Relaxed structures: NaS

Films of NaS with (11-20) faces were cut to different thicknesses. Each has the bulk's composition, and bare surfaces. The in-plane lattice was held at the bulk's, and all atoms relaxed.

The (11-20) surface of NaS (P63/mmc), 4.5 Å film, relaxed in r2SCAN (VASP):
16
Lattice="10.181 0 0 0 7.6949 0 0 0 15.2329" pbc="T T F"
Na 2.545 0.88 6.396
Na 7.636 6.815 6.396
S 6.568 1.591 6.707
S 8.703 1.591 6.707
S 1.478 6.103 6.707
S 3.613 6.103 6.707
Na 0 3.847 6.814
Na 5.09 3.847 6.814
Na 0 0 8.419
Na 5.09 0 8.419
S 1.478 2.256 8.526
S 3.613 2.256 8.526
S 6.568 5.439 8.526
S 8.703 5.439 8.526
Na 7.636 2.967 8.837
Na 2.545 4.727 8.837

The (11-20) surface of NaS (P63/mmc), 6.7 Å film, relaxed in r2SCAN (VASP):
24
Lattice="10.181 0 0 0 7.6949 0 0 0 17.4659" pbc="T T F"
S 6.561 1.536 6.514
S 8.711 1.536 6.514
S 1.47 6.158 6.514
S 3.62 6.158 6.514
Na 2.545 0.909 6.556
Na 7.636 6.786 6.556
Na 0 3.847 6.771
Na 5.09 3.847 6.771
Na 0 0 8.733
Na 5.09 0 8.733
S 1.473 2.383 8.733
S 3.617 2.383 8.733
Na 7.636 2.665 8.733
Na 2.545 5.03 8.733
S 6.564 5.311 8.733
S 8.707 5.311 8.733
Na 0 3.847 10.695
Na 5.09 3.847 10.695
Na 2.545 0.909 10.91
Na 7.636 6.786 10.91
S 6.561 1.536 10.952
S 8.711 1.536 10.952
S 1.47 6.158 10.952
S 3.62 6.158 10.952

The (11-20) surface of NaS (P63/mmc), 8.9 Å film, relaxed in r2SCAN (VASP):
32
Lattice="10.181 0 0 0 7.6949 0 0 0 19.6988" pbc="T T F"
Na 2.545 0.942 6.48
Na 7.636 6.753 6.48
S 6.562 1.517 6.61
S 8.709 1.517 6.61
S 1.472 6.178 6.61
S 3.619 6.178 6.61
Na 0 3.847 6.737
Na 5.09 3.847 6.737
S 1.472 2.415 8.615
S 3.618 2.415 8.615
S 6.563 5.28 8.615
S 8.709 5.28 8.615
Na 0 0 8.668
Na 5.09 0 8.668
Na 7.636 2.686 8.834
Na 2.545 5.009 8.834
Na 2.545 1.161 10.864
Na 7.636 6.534 10.864
Na 0 3.847 11.031
Na 5.09 3.847 11.031
S 6.563 1.433 11.084
S 8.709 1.433 11.084
S 1.472 6.262 11.084
S 3.618 6.262 11.084
Na 0 0 12.962
Na 5.09 0 12.962
S 1.472 2.331 13.089
S 3.619 2.331 13.089
S 6.562 5.364 13.089
S 8.709 5.364 13.089
Na 7.636 2.906 13.219
Na 2.545 4.789 13.219

The (11-20) surface of NaS (P63/mmc), 11.2 Å film, relaxed in r2SCAN (VASP):
40
Lattice="10.181 0 0 0 7.6949 0 0 0 21.9318" pbc="T T F"
Na 2.545 0.948 6.567
S 6.561 1.506 6.553
S 8.71 1.506 6.553
S 1.471 6.189 6.553
S 3.62 6.189 6.553
Na 7.636 6.747 6.567
Na 0 3.847 6.746
Na 5.09 3.847 6.746
Na 0 0 8.683
Na 5.09 0 8.683
S 1.472 2.454 8.697
S 3.619 2.454 8.697
S 6.562 5.241 8.697
S 8.709 5.241 8.697
Na 7.636 2.633 8.785
Na 2.545 5.062 8.785
Na 2.545 1.212 10.966
S 6.557 1.334 10.966
S 8.714 1.334 10.966
Na 0 3.847 10.966
Na 5.09 3.847 10.966
S 1.467 6.361 10.966
S 3.624 6.361 10.966
Na 7.636 6.483 10.966
Na 7.636 2.633 13.147
Na 2.545 5.062 13.147
Na 0 0 13.249
Na 5.09 0 13.249
S 1.472 2.454 13.235
S 3.619 2.454 13.235
S 6.562 5.241 13.235
S 8.709 5.241 13.235
Na 0 3.847 15.186
Na 5.09 3.847 15.186
Na 2.545 0.948 15.365
S 6.561 1.506 15.379
S 8.71 1.506 15.379
S 1.471 6.189 15.379
S 3.62 6.189 15.379
Na 7.636 6.747 15.365

The (11-20) surface of NaS (P63/mmc), 11.2 Å film, relaxed in PBEsol (GPAW):
40
Lattice="10.0489 0 0 0 7.7185 0 0 0 21.9318" pbc="T T F"
Na 2.512 0.944 6.553
S 6.457 1.511 6.552
S 8.616 1.511 6.552
S 1.433 6.208 6.552
S 3.592 6.208 6.552
Na 7.537 6.774 6.553
Na 0 3.859 6.717
Na 5.024 3.859 6.717
Na 0 0 8.69
Na 5.024 0 8.69
S 1.43 2.455 8.682
S 3.594 2.455 8.682
S 6.455 5.264 8.682
S 8.619 5.264 8.682
Na 7.537 2.65 8.78
Na 2.512 5.069 8.78
Na 2.512 1.218 10.966
S 6.452 1.34 10.966
S 8.621 1.34 10.966
Na 0 3.859 10.966
Na 5.024 3.859 10.966
S 1.428 6.378 10.966
S 3.596 6.378 10.966
Na 7.537 6.501 10.966
Na 0 0 13.242
Na 5.024 0 13.242
Na 7.537 2.65 13.152
Na 2.512 5.069 13.152
S 1.43 2.455 13.25
S 3.594 2.455 13.25
S 6.455 5.264 13.25
S 8.619 5.264 13.25
Na 0 3.859 15.214
Na 5.024 3.859 15.214
Na 2.512 0.944 15.378
S 6.457 1.511 15.38
S 8.616 1.511 15.38
S 1.433 6.208 15.38
S 3.592 6.208 15.38
Na 7.537 6.774 15.378
